Orthorhombic RuCu2Al4 from first principles

This crystal was modelled from IrCu2Al4 (Cmmm) by replacing Ir by Ru.

We optimised the atoms and lattice with plane-wave r2SCAN in our DFT code, keeping the symmetry. For comparison we relaxed it with the hybrid HSE06 (our DFT code), PBEsol (our DFT code) and the machine-learned potential MACE-MPA-0.

Computing times, on virtual CPUs of a shared AMD EPYC server
Method | k-points | One run
r2SCAN (our DFT code) | 7×7×9 | 45 s on 1 CPU
PBEsol (our DFT code) | 7×7×9 | 30 s on 1 CPU
MS2 (GPAW) | 7×7×9 | not given
HSE06 (our DFT code) | 6×6×7 | 80 s on 2 CPUs
HSEsol (our DFT code) | 6×6×7 | 71 s on 2 CPUs
MACE-MPA-0 | n/a | under 1 s on 1 CPU
One run is the wall time to compute the 7-atom cell from scratch, at fixed geometry with those k-points, plus any analysis of its bands, orbitals and charges, which differs between methods.

HSE06 tends to make a metal's bands too wide and its moments too large, so a GGA is often nearer to measurement. The density of states is a broadened average over interpolated bands, and can be 20% or more from the value at the Fermi level itself. A review of the runs doubts the shear modulus from HSE06 (our DFT code) and HSEsol (our DFT code), as the k-mesh, or the interpolation on it, may be too coarse.

data_RuCu2Al4
_symmetry_space_group_name_H-M 'Cmmm'
_symmetry_Int_Tables_number 65
_cell_length_a 6.051
_cell_length_b 8.107
_cell_length_c 4.078
_cell_angle_alpha 90
_cell_angle_beta 90
_cell_angle_gamma 90
loop_
_atom_site_label
_atom_site_fract_x
_atom_site_fract_y
_atom_site_fract_z
Al1 0.25 0.25 0
Al2 0.2731 0 0.5
Cu1 0 0.2353 0.5
Ru1 0 0 0

Property | r2SCAN | HSE06 | PBEsol | MACE-MPA-0
Formation energy (eV/atom) | −0.441 | −0.465 | −0.397 | −0.401
Volume per atom (Å³) | 14.29 | 14.38 | 14.21 | 14.59
Bulk modulus (GPa) | 143 | 138 | 140 | 141
Density of states at E_F (states/eV per atom) | 0.27 | 0.22 | 0.29 | n/a
Shear modulus (GPa) | 86 | 89 | 81 | 76
Debye temperature from elasticity (K) | 535 | 542 | 520 | 507
Highest phonon at Γ (cm⁻¹) | n/a | 377 | 384 | 355

It has no band gap in r2SCAN, and the states at the Fermi level are mainly Al p and Ru d. It has none in HSE06 or HSEsol either.

At 0 K, PBEsol finds no imaginary vibration at the zone centre.